Relaxed structures: IrO2

In IrO2, one O atom in 16 was replaced by F or P. All runs used one cell of 24 atoms, in which the atoms and the lattice relaxed.

F substituting for O in IrO2 (P42/mnm), 1 in 16, relaxed in PBE (VASP):
{"group": "Imm2", "cell": {"a": 6.42, "b": 12.795, "c": 6.48}, "sites": [["F", "2a", 0, 0, 0.6974], ["Ir", "2a", 0, 0, 0.0187], ["Ir", "2b", 0, 0.5, 0.9984], ["Ir", "4d", 0, 0.1294, 0.4943], ["Ir", "4d", 0, 0.2495, 0.9975], ["Ir", "4d", 0, 0.3761, 0.4993], ["O", "2a", 0, 0, 0.3154], ["O", "2b", 0, 0.5, 0.3062], ["O", "2b", 0, 0.5, 0.6908], ["O", "4d", 0, 0.2515, 0.6894], ["O", "4d", 0, 0.2516, 0.3056], ["O", "8e", 0.1913, 0.3741, 0.9986], ["O", "8e", 0.1914, 0.1242, 0.0016]]}

P substituting for O in IrO2 (P42/mnm), 1 in 16, relaxed in PBE (VASP):
{"group": "Imm2", "cell": {"a": 6.413, "b": 12.906, "c": 6.622}, "sites": [["Ir", "2a", 0, 0, 0.0209], ["Ir", "2b", 0, 0.5, 0.9928], ["Ir", "4d", 0, 0.1291, 0.4998], ["Ir", "4d", 0, 0.2516, 0.997], ["Ir", "4d", 0, 0.3764, 0.4983], ["O", "2a", 0, 0, 0.3243], ["O", "2b", 0, 0.5, 0.3045], ["O", "2b", 0, 0.5, 0.6902], ["O", "4d", 0, 0.2514, 0.6882], ["O", "4d", 0, 0.2588, 0.2974], ["O", "8e", 0.1891, 0.3738, 0.9885], ["O", "8e", 0.1918, 0.1268, 0.0123], ["P", "2a", 0, 0, 0.7029]]}
